Hf2Co21C6 (Fm-3m)

The starting structure is that of Zr2Co21B6 (Fm-3m), with B replaced by C, and Zr replaced by Hf.

Method
VASP relaxed the atoms and the lattice in PBE, with PBE PAW potentials (C, Co, Hf_pv), a 520 eV cutoff, Gaussian smearing of 0.1 eV and 5×5×5 k-points along the computed cell's own vectors. The spins are collinear and spin–orbit coupling is left out, so no moment has an orbital part. An atom's moment is the part within a sphere round it, so the atoms' moments needn't add up to the cell's. In a test, such moments on V to Ni lay typically 0.2 to 0.4 μB from measured ordered moments. In a test, a search of spin orders like the one below ended with antiparallel spins for three in four known antiferromagnets, and with parallel ones for seven in eight ferromagnets.

Computing times, on virtual CPUs of a shared server
Method | k-points | Work | Runs | Total CPU time
PBE (VASP) | 5×5×5 | 1 cell of 29 atoms, relaxed | 4 | 8.6 h
A total includes any relaxation, mostly from another method's geometry, and further runs for band edges, spin states, other properties or references, whose cells and meshes can differ.

The PBE formation energy is against the pure elements, each relaxed by the same method, and has no fitted corrections. In a test on known compounds, such values lay typically 0.05 eV per atom from measured enthalpies, and over 0.18 in one case of ten. It doesn't show whether the crystal is stable against other compounds.

Structure
The crystal is cubic, Fm-3m (No. 225), with a = 10.437 Å. These and the sites are of the conventional cell, and the computed one has 29 atoms.

Element | Site | Position | Spin moment in PBE (μB)
C | 24e | 0, 0, 0.2762 | −0.02
Co | 4a | 0, 0, 0 | 1.58
Co | 32f | 0.1133, 0.1133, 0.3867 | 0.30
Co | 48h | 0, 0.1679, 0.1679 | 1.23
Hf | 8c | 1/4, 1/4, 1/4 | −0.18

Results
Property | Method and value
Net spin moment of the 29-atom cell | PBE gives 17.98 μB
Formation energy | PBE gives −0.040 eV/atom
Volume | PBE gives 9.80 Å³ per atom

In PBE the state given has parallel spins, and no gap or one of under 0.1 eV. Its spins started with sizes of 2.5 μB on Co. The crystal was first relaxed from a start with parallel spins, and two other patterns of signs were then tried at that geometry. The first state is the one given. The nearest other had antiparallel spins that don't cancel, with a net moment of 0.90 μB for this cell, and lay 64 meV per atom of Co above it. An order that wasn't tried may lie lower. The relaxation kept the symmetry of the atoms and their starting spins. Any distortions of under 0.02 Å were then averaged out.